Relaxed structures: Zr3PdNi3P4

In Zr3PdNi3P4, a fraction x of the Zr atoms was replaced by Ti. Every composition used one cell of 11 atoms with 3 of these sites, and the atoms and the lattice relaxed.

Zr2TiPdNi3P4 (Pm), relaxed in PBEsol (VASP):
{"group": "Pm", "cell": {"a": 6.141, "b": 3.674, "c": 7.006, "beta": 91.5}, "sites": [["Ni", "1a", 0.1196, 0, 0.3901], ["Ni", "1a", 0.6103, 0, 0.7693], ["Ni", "1b", 0.331, 0.5, 0.8823], ["P", "1a", 0.2171, 0, 0.7085], ["P", "1a", 0.75, 0, 0.4738], ["P", "1b", 0.2071, 0.5, 0.1913], ["P", "1b", 0.7203, 0.5, 0.926], ["Pd", "1b", 0.8356, 0.5, 0.2713], ["Ti", "1a", 0.0001, 0, 0.9924], ["Zr", "1a", 0.5032, 0, 0.1404], ["Zr", "1b", 0.444, 0.5, 0.5149]]}

ZrTi2PdNi3P4 (Pm), relaxed in PBEsol (VASP):
{"group": "Pm", "cell": {"a": 6.118, "b": 3.615, "c": 6.91, "beta": 91.09}, "sites": [["Ni", "1a", 0.1223, 0, 0.3906], ["Ni", "1a", 0.6042, 0, 0.7668], ["Ni", "1b", 0.3333, 0.5, 0.8794], ["P", "1a", 0.2235, 0, 0.7011], ["P", "1a", 0.738, 0, 0.4768], ["P", "1b", 0.2092, 0.5, 0.1991], ["P", "1b", 0.7224, 0.5, 0.9242], ["Pd", "1b", 0.8343, 0.5, 0.2748], ["Ti", "1a", 0.0033, 0, 0.9896], ["Ti", "1b", 0.4441, 0.5, 0.5136], ["Zr", "1a", 0.5037, 0, 0.1445]]}

Ti3PdNi3P4 (Pm), relaxed in PBEsol (VASP):
{"group": "Pm", "cell": {"a": 6.018, "b": 3.574, "c": 6.841, "beta": 91.02}, "sites": [["Ni", "1a", 0.1251, 0, 0.3864], ["Ni", "1a", 0.6023, 0, 0.7699], ["Ni", "1b", 0.3344, 0.5, 0.883], ["P", "1a", 0.2199, 0, 0.6998], ["P", "1a", 0.7348, 0, 0.4728], ["P", "1b", 0.2215, 0.5, 0.1964], ["P", "1b", 0.7153, 0.5, 0.9316], ["Pd", "1b", 0.8323, 0.5, 0.2718], ["Ti", "1a", 0.0033, 0, 0.9918], ["Ti", "1a", 0.5046, 0, 0.1462], ["Ti", "1b", 0.4447, 0.5, 0.5107]]}
